Relaxed structures: TaTe2

Sheets with different numbers of (0001) layers were taken from layered TaTe2, stacked as in the bulk. Each sheet stands free in vacuum, and its atoms and in-plane lattice relaxed.

A sheet of TaTe2 (P-3m1), 1 layer, relaxed in r2SCAN+D3(BJ):
3
Lattice="3.6972 0 0 -1.8486 3.2019 0 0 0 16.6566" pbc="T T F"
Te 0 2.135 6.529
Ta 0 0 8.328
Te 1.849 1.067 10.127

A sheet of TaTe2 (P-3m1), 1 layer, relaxed in rVV10:
3
Lattice="3.7381 0 0 -1.869 3.2373 0 0 0 16.6566" pbc="T T F"
Te 0 2.158 6.494
Ta 0 0 8.328
Te 1.869 1.079 10.163

A sheet of TaTe2 (P-3m1), 2 layers, relaxed in r2SCAN+D3(BJ):
6
Lattice="3.691 0 0 -1.8455 3.1965 0 0 0 23.5957" pbc="T T F"
Te 0 2.131 6.545
Ta 0 0 8.356
Te 1.845 1.065 10.146
Te 0 2.131 13.45
Ta 0 0 15.24
Te 1.845 1.065 17.051

A sheet of TaTe2 (P-3m1), 2 layers, relaxed in rVV10:
6
Lattice="3.7383 0 0 -1.8692 3.2375 0 0 0 23.5957" pbc="T T F"
Te 0 2.158 6.486
Ta 0 0 8.331
Te 1.869 1.079 10.155
Te 0 2.158 13.44
Ta 0 0 15.265
Te 1.869 1.079 17.11

A sheet of TaTe2 (P-3m1), 4 layers, relaxed in r2SCAN+D3(BJ):
12
Lattice="3.694 0 0 -1.847 3.1991 0 0 0 37.4739" pbc="T T F"
Te 0 2.133 6.579
Ta 0 0 8.388
Te 1.847 1.066 10.176
Te 0 2.133 13.489
Ta 0 0 15.286
Te 1.847 1.066 17.082
Te 0 2.133 20.392
Ta 0 0 22.188
Te 1.847 1.066 23.985
Te 0 2.133 27.297
Ta 0 0 29.086
Te 1.847 1.066 30.894

A sheet of TaTe2 (P-3m1), 4 layers, relaxed in rVV10:
12
Lattice="3.7457 0 0 -1.8729 3.2439 0 0 0 37.4739" pbc="T T F"
Te 0 2.163 6.497
Ta 0 0 8.338
Te 1.873 1.081 10.159
Te 0 2.163 13.439
Ta 0 0 15.27
Te 1.873 1.081 17.1
Te 0 2.163 20.374
Ta 0 0 22.204
Te 1.873 1.081 24.035
Te 0 2.163 27.315
Ta 0 0 29.136
Te 1.873 1.081 30.977
